Relaxed structures: Si

Films of Si were cut with (001), (010), (100) or (110) faces. Hydrogen caps every broken bond. The in-plane lattice was held at the bulk's, and all atoms relaxed.

Si (P21/m), relaxed in HSE06:
{"group": "P2_1/m", "cell": {"a": 6.131, "b": 3.846, "c": 9.081, "beta": 104.93}, "sites": [["Si", "2e", 0.0425, 0.75, 0.3094], ["Si", "2e", 0.0874, 0.75, 0.0605], ["Si", "2e", 0.1934, 0.75, 0.7028], ["Si", "2e", 0.3865, 0.75, 0.5053], ["Si", "2e", 0.3963, 0.75, 0.9643]]}

The (001) surface of Si (P21/m), 15.7 Å film, hydrogen-capped, relaxed in HSE06:
22
Lattice="6.1306 0 0 0 3.8457 0 0 0 29.2841" pbc="T T F"
H 3.333 0.961 6.409
H 0.643 2.884 6.74
Si 4.288 0.961 7.552
Si 5.626 2.884 7.694
Si 3.337 0.961 9.701
Si 0.128 2.884 9.971
Si 1.233 0.961 10.585
Si 4.126 2.884 10.775
Si 1.877 0.961 12.872
Si 3.292 2.884 12.967
Si 0.229 0.961 14.601
Si 4.944 2.884 14.683
Si 1.881 0.961 16.317
Si 3.296 2.884 16.413
Si 1.047 0.961 18.509
Si 3.94 2.884 18.699
Si 5.045 0.961 19.313
Si 1.836 2.884 19.583
Si 5.678 0.961 21.59
Si 0.885 2.884 21.732
H 4.53 0.961 22.544
H 1.84 2.884 22.876

The (001) surface of Si (P21/m), 15.7 Å film, hydrogen-capped, relaxed in PBEsol:
22
Lattice="6.1301 0 0 0 3.8425 0 0 0 29.2841" pbc="T T F"
H 3.342 0.961 6.413
H 0.679 2.882 6.765
Si 4.306 0.961 7.567
Si 5.643 2.882 7.717
Si 3.345 0.961 9.709
Si 0.131 2.882 9.994
Si 1.241 0.961 10.598
Si 4.124 2.882 10.794
Si 1.878 0.961 12.883
Si 3.288 2.882 12.985
Si 0.224 0.961 14.598
Si 4.949 2.882 14.687
Si 1.884 0.961 16.299
Si 3.295 2.882 16.401
Si 1.049 0.961 18.49
Si 3.931 2.882 18.686
Si 5.042 0.961 19.29
Si 1.827 2.882 19.575
Si 5.66 0.961 21.567
Si 0.866 2.882 21.717
H 4.493 0.961 22.519
H 1.83 2.882 22.871

The (001) surface of Si (P21/m), 15.7 Å film, hydrogen-capped, relaxed in r2SCAN:
22
Lattice="6.137 0 0 0 3.8492 0 0 0 29.2841" pbc="T T F"
H 3.355 0.962 6.397
H 0.659 2.887 6.739
Si 4.304 0.962 7.546
Si 5.644 2.887 7.688
Si 3.343 0.962 9.694
Si 0.134 2.887 9.967
Si 1.238 0.962 10.581
Si 4.137 2.887 10.769
Si 1.88 0.962 12.87
Si 3.298 2.887 12.962
Si 0.229 0.962 14.601
Si 4.949 2.887 14.683
Si 1.88 0.962 16.323
Si 3.299 2.887 16.414
Si 1.042 0.962 18.515
Si 3.941 2.887 18.703
Si 5.044 0.962 19.317
Si 1.836 2.887 19.59
Si 5.671 0.962 21.596
Si 0.874 2.887 21.738
H 4.519 0.962 22.546
H 1.824 2.887 22.887

The (010) surface of Si (P21/m), 11.5 Å film, hydrogen-capped, relaxed in HSE06:
40
Lattice="9.0812 0.0186 0 -1.592 5.9203 0 0 0 25.0599" pbc="T T F"
H -0.669 2.706 6.447
H 5.934 0.427 6.547
H 3.725 2.946 6.541
H 0.086 0.435 6.564
H 1.515 5.597 6.578
Si -0.608 3.586 7.647
Si 7.122 5.473 7.667
Si 3.519 3.659 7.836
Si 1.435 4.749 7.809
Si 4.786 5.637 7.786
Si 0.397 0.522 9.646
Si 8.122 2.394 9.608
Si 2.725 0.258 9.677
Si 6.09 1.163 9.652
Si 3.983 2.265 9.676
Si -0.634 3.573 11.562
Si 3.518 3.64 11.571
Si 1.414 4.776 11.581
Si 7.078 5.42 11.569
Si 4.751 5.682 11.567
Si 2.739 0.257 13.493
Si 0.411 0.519 13.491
Si 6.076 1.163 13.479
Si 3.971 2.299 13.489
Si 8.123 2.366 13.498
Si 3.506 3.674 15.384
Si 1.399 4.776 15.408
Si 7.092 5.417 15.414
Si 4.764 5.681 15.383
Si -0.633 3.545 15.452
Si 3.97 2.28 17.224
Si 2.703 0.302 17.274
Si 6.055 1.19 17.251
Si 0.367 0.466 17.393
Si 8.097 2.353 17.413
H 5.975 0.341 18.482
H 3.764 2.993 18.519
H 1.556 5.512 18.513
H 7.403 5.504 18.496
H 8.158 3.233 18.613

The (010) surface of Si (P21/m), 11.5 Å film, hydrogen-capped, relaxed in PBEsol:
40
Lattice="9.0544 -0.0003 0 -1.5996 5.9178 0 0 0 25.0599" pbc="T T F"
H -0.679 2.685 6.441
H 5.899 0.421 6.546
H 3.713 2.923 6.535
H 0.096 0.462 6.571
H 1.514 5.599 6.576
Si -0.622 3.582 7.646
Si 7.089 5.459 7.673
Si 3.5 3.641 7.842
Si 1.422 4.739 7.815
Si 4.753 5.625 7.794
Si 8.098 2.376 9.608
Si 2.728 0.248 9.683
Si 0.402 0.52 9.653
Si 6.068 1.152 9.658
Si 3.97 2.258 9.681
Si -0.644 3.573 11.563
Si 3.496 3.622 11.572
Si 1.404 4.765 11.582
Si 7.035 5.4 11.572
Si 4.709 5.669 11.568
Si 2.746 0.248 13.492
Si 0.42 0.517 13.488
Si 6.051 1.152 13.478
Si 3.958 2.295 13.488
Si 8.099 2.345 13.497
Si 3.485 3.659 15.379
Si 1.387 4.766 15.402
Si 7.053 5.397 15.407
Si 4.726 5.669 15.377
Si -0.643 3.542 15.452
Si 6.032 1.179 17.245
Si 3.955 2.276 17.218
Si 2.702 0.293 17.266
Si 0.366 0.459 17.387
Si 8.077 2.335 17.414
H 5.941 0.318 18.484
H 3.742 2.995 18.525
H 1.556 5.496 18.514
H 7.359 5.456 18.489
H 8.134 3.232 18.619

The (010) surface of Si (P21/m), 11.5 Å film, hydrogen-capped, relaxed in r2SCAN:
40
Lattice="9.0954 0.0131 0 -1.5981 5.9253 0 0 0 25.0599" pbc="T T F"
H -0.678 2.709 6.447
H 5.95 0.421 6.545
H 3.727 2.948 6.538
H 0.089 0.431 6.566
H 1.514 5.594 6.575
Si -0.613 3.587 7.647
Si 7.131 5.47 7.669
Si 3.522 3.659 7.835
Si 1.434 4.748 7.807
Si 4.792 5.638 7.785
Si 0.398 0.527 9.645
Si 8.132 2.391 9.607
Si 2.727 0.257 9.674
Si 6.097 1.163 9.65
Si 3.988 2.264 9.673
Si -0.636 3.574 11.561
Si 3.522 3.64 11.57
Si 1.414 4.777 11.579
Si 7.088 5.416 11.568
Si 4.758 5.683 11.566
Si 2.74 0.256 13.494
Si 0.41 0.522 13.491
Si 6.083 1.161 13.48
Si 3.976 2.298 13.49
Si 8.134 2.364 13.499
Si 3.51 3.674 15.387
Si 1.4 4.776 15.409
Si 7.099 5.412 15.414
Si 4.77 5.681 15.386
Si -0.635 3.548 15.453
Si 3.976 2.279 17.225
Si 2.705 0.3 17.275
Si 6.063 1.19 17.253
Si 0.366 0.469 17.391
Si 8.11 2.351 17.413
H 5.983 0.344 18.485
H 3.771 2.99 18.522
H 1.548 5.517 18.515
H 7.409 5.507 18.494
H 8.175 3.23 18.613

The (100) surface of Si (P21/m), 14.2 Å film, hydrogen-capped, relaxed in HSE06:
32
Lattice="3.8457 0 0 0 9.0812 0 0 0 28.2197" pbc="T T F"
H 0.961 6.999 5.944
H 0.961 3.662 6.908
Si 0.961 6.838 7.43
H 0.165 1.472 7.827
H 1.758 1.472 7.827
Si 0.961 4.562 8.095
Si 2.884 7.714 8.446
Si 2.884 0.973 8.622
Si 2.884 4.325 9.444
Si 2.884 6.474 10.429
Si 2.884 2.256 10.613
Si 0.961 6.843 11.683
Si 0.961 1.869 11.929
Si 0.961 8.836 12.967
Si 0.961 5.492 13.56
Si 0.961 3.176 13.885
Si 2.884 8.57 14.335
Si 2.884 6.254 14.659
Si 2.884 2.91 15.252
Si 2.884 0.795 16.291
Si 2.884 4.903 16.537
Si 0.961 0.409 17.606
Si 0.961 5.272 17.79
Si 0.961 7.421 18.776
Si 0.961 1.691 19.598
Si 0.961 4.032 19.774
Si 2.884 7.184 20.125
H 2.087 1.193 20.393
H 3.681 1.193 20.393
Si 2.884 4.908 20.789
H 2.884 8.084 21.311
H 2.884 4.747 22.275

The (100) surface of Si (P21/m), 14.2 Å film, hydrogen-capped, relaxed in PBEsol:
32
Lattice="3.8425 0 0 0 9.0544 0 0 0 28.2197" pbc="T T F"
H 0.961 6.979 5.933
H 0.961 3.631 6.907
Si 0.961 6.82 7.431
H 0.186 1.506 7.837
H 1.736 1.506 7.837
Si 0.961 4.545 8.101
Si 2.882 7.708 8.444
Si 2.882 0.991 8.631
Si 2.882 4.318 9.451
Si 2.882 6.466 10.425
Si 2.882 2.257 10.627
Si 0.961 6.825 11.681
Si 0.961 1.868 11.928
Si 0.961 8.814 12.966
Si 0.961 5.471 13.558
Si 0.961 3.156 13.888
Si 2.882 8.555 14.332
Si 2.882 6.24 14.661
Si 2.882 2.897 15.254
Si 2.882 0.789 16.292
Si 2.882 4.886 16.538
Si 0.961 0.4 17.593
Si 0.961 5.245 17.795
Si 0.961 7.393 18.769
Si 0.961 1.665 19.589
Si 0.961 4.003 19.775
Si 2.882 7.166 20.119
H 2.107 1.151 20.383
H 3.657 1.151 20.383
Si 2.882 4.892 20.789
H 2.882 8.08 21.313
H 2.882 4.732 22.287

The (110) surface of Si (P21/m), 9.7 Å film, hydrogen-capped, relaxed in HSE06:
40
Lattice="9.0812 0.0156 0 -1.592 7.0597 0 0 0 23.7058" pbc="T T F"
H 5.947 1.267 6.626
H 0.087 1.373 6.599
H -0.873 4.645 6.617
H 3.794 4.418 6.835
H 3.139 0.632 7.035
Si 8.729 1.235 8.021
Si 6.391 1.317 8.052
Si -0.96 4.602 8.106
Si 4.031 4.474 8.308
Si 3.068 0.568 8.528
Si 6.127 3.556 8.839
Si -0.626 6.687 9.021
Si 0.43 3.096 9.144
Si 3.567 6.665 9.137
Si 2.749 2.794 9.336
Si 6.377 3.465 11.189
Si -0.379 3.22 11.34
Si -0.959 6.699 11.331
Si 3.984 6.625 11.449
Si 3.001 2.703 11.69
Si 6.095 5.691 12.016
Si 5.111 1.769 12.257
Si 0.974 1.679 12.375
Si 0.394 5.159 12.365
Si 2.719 4.929 12.516
Si 6.347 5.6 14.369
Si 5.528 1.729 14.569
Si -0.415 5.283 14.562
Si 0.641 1.692 14.685
Si 2.969 4.838 14.867
Si 7.62 0.767 15.178
Si 5.064 3.92 15.398
Si 0.975 3.777 15.599
Si 4.297 0.018 15.654
Si 1.959 0.099 15.685
H 7.549 0.702 16.671
H 5.302 3.976 16.871
H 4.741 0.067 17.08
H 0.887 3.734 17.088
H -0.073 7.006 17.107

The (110) surface of Si (P21/m), 9.7 Å film, hydrogen-capped, relaxed in PBEsol:
40
Lattice="9.0544 -0.0002 0 -1.5996 7.0558 0 0 0 23.7058" pbc="T T F"
H 5.902 1.251 6.622
H 0.086 1.392 6.592
H -0.864 4.629 6.607
H 3.756 4.407 6.826
H 3.137 0.636 7.026
Si 8.692 1.225 8.024
Si 6.354 1.307 8.059
Si -0.96 4.594 8.109
Si 4.007 4.47 8.309
Si 3.057 0.564 8.532
Si 6.097 3.545 8.837
Si -0.644 6.684 9.016
Si 3.537 6.649 9.144
Si 0.428 3.093 9.159
Si 2.745 2.785 9.345
Si 6.339 3.454 11.186
Si -0.394 3.214 11.348
Si -0.964 6.696 11.325
Si 3.963 6.616 11.449
Si 2.989 2.692 11.695
Si 6.065 5.678 12.01
Si 5.091 1.754 12.257
Si 0.964 1.675 12.381
Si 0.394 5.156 12.358
Si 2.716 4.916 12.519
Si 6.309 5.586 14.36
Si -0.428 5.277 14.547
Si 5.517 1.721 14.562
Si 0.644 1.687 14.689
Si 2.957 4.825 14.868
Si 7.596 0.75 15.174
Si 5.047 3.9 15.396
Si 4.3 0.008 15.647
Si 0.96 3.776 15.597
Si 1.962 0.089 15.682
H 7.517 0.678 16.68
H 5.298 3.963 16.88
H 4.751 0.063 17.084
H 0.864 3.741 17.099
H -0.086 6.979 17.113

The (110) surface of Si (P21/m), 9.7 Å film, hydrogen-capped, relaxed in r2SCAN:
40
Lattice="9.0954 0.011 0 -1.5981 7.0658 0 0 0 23.7058" pbc="T T F"
H 5.961 1.261 6.627
H 0.083 1.372 6.601
H -0.877 4.652 6.615
H 3.794 4.418 6.834
H 3.14 0.626 7.036
Si 8.741 1.231 8.024
Si 6.401 1.313 8.054
Si -0.967 4.609 8.104
Si 4.034 4.475 8.306
Si 3.071 0.564 8.529
Si 6.132 3.557 8.835
Si -0.633 6.692 9.022
Si 0.429 3.103 9.141
Si 3.568 6.667 9.137
Si 2.749 2.795 9.335
Si 6.388 3.464 11.188
Si -0.381 3.22 11.341
Si -0.965 6.705 11.331
Si 3.986 6.628 11.449
Si 3.006 2.702 11.69
Si 6.1 5.694 12.016
Si 5.12 1.768 12.256
Si 0.975 1.68 12.375
Si 0.391 5.164 12.365
Si 2.718 4.931 12.518
Si 6.356 5.6 14.371
Si 5.538 1.729 14.569
Si -0.418 5.281 14.565
Si 0.643 1.693 14.684
Si 2.974 4.838 14.871
Si 7.633 0.766 15.177
Si 5.072 3.921 15.399
Si 0.977 3.776 15.602
Si 4.302 0.017 15.652
Si 1.962 0.099 15.682
H 7.564 0.703 16.67
H 5.312 3.978 16.872
H 4.743 0.069 17.079
H 0.887 3.733 17.091
H -0.073 7.012 17.105
